Computed properties of Nb2W2MoC5 (P3m1)

The starting structure is that of WC (P-6m2), with 2/5 of the W replaced by Nb and 1/5 of the W replaced by Mo in one ordered arrangement.

The geometry is from r2SCAN (our DFT code, 500 eV cutoff) under symmetry constraints. Values from PBEsol (our DFT code) follow a separate relaxation.

Computing times, on virtual CPUs of a shared AMD EPYC server
Method | k-points | One run
r2SCAN (our DFT code) | 13×13×2 | 58 s on 1 CPU
PBEsol (our DFT code) | 13×13×2 | 35 s on 1 CPU
rSCAN (VASP) | 13×13×2 | not given
OFR2 (VASP) | 13×13×2 | not given
HSE06 (our DFT code) | 12×12×2 | 55 s on 4 CPUs
PBEsol+DMFT (w2dynamics) | 16×16×4 | not given
One run is the wall time to compute the 10-atom cell from scratch, at fixed geometry with those k-points, plus any analysis of its bands, orbitals and charges, which differs between methods. DMFT's k-points and times are for primitive cells, which can have fewer atoms, and one run covers its bands and all the iterations of its loop.

The formation energy's elemental references include diamond-cubic C. The resistivity is only the part that phonons cause in a perfect, ordered crystal, by the Boltzmann equation with harmonic phonons and no thermal expansion. In tests, half of 74 compounds measured 1.1 to 2 times r2SCAN's value, or 1.2 to 2.1 times PBEsol's, in part from their defects. A quarter measured more, carbides often several times as much, and a few about a third less than was computed. Spin-orbit coupling is left out, and can matter with W: in tests with Ta, W, Re, Ir and Pt, leaving it out put the resistivity 4 to 36% low. The mean over directions is the inverse of the mean conductivity, and is near a polycrystal's value.

The crystal is trigonal (P3m1). Its primitive cell in POSCAR format:
Nb2W2MoC5
1.0
2.9622 0 0
-1.4811 2.5654 0
0 0 14.2567
C Nb Mo W
5 2 1 2
Direct
0.6667 0.3333 0.098
0.6667 0.3333 0.2918
0.6667 0.3333 0.4997
0.6667 0.3333 0.7079
0.6667 0.3333 0.9023
0 0 0.3989
0 0 0.6007
0 0 0.198
0 0 0.0005
0 0 0.8021

At 0 K, r2SCAN finds no imaginary vibration in a supercell of 500 atoms.

Method | Formation energy (eV/atom) | Volume per atom (Å³) | Resistivity from phonons at 300 K (mean over directions), in μΩ cm | Bulk modulus (GPa)
r2SCAN | −0.227 | 10.83 | 35.7 | n/a
PBEsol | −0.219 | 10.65 | 33.1 | 348

It has no band gap in r2SCAN. It has none in HSE06 either. Dynamical mean-field theory (PBEsol+DMFT in w2dynamics; U = 3.2 eV and J = 0.53 eV on Mo d; U = 3 eV and J = 0.48 eV on Nb d) describes the paramagnet at 600 K. Such results depend on U and J. The paramagnet is a Fermi liquid. It has a mass enhancement of 1.1 and no large unscreened d moment.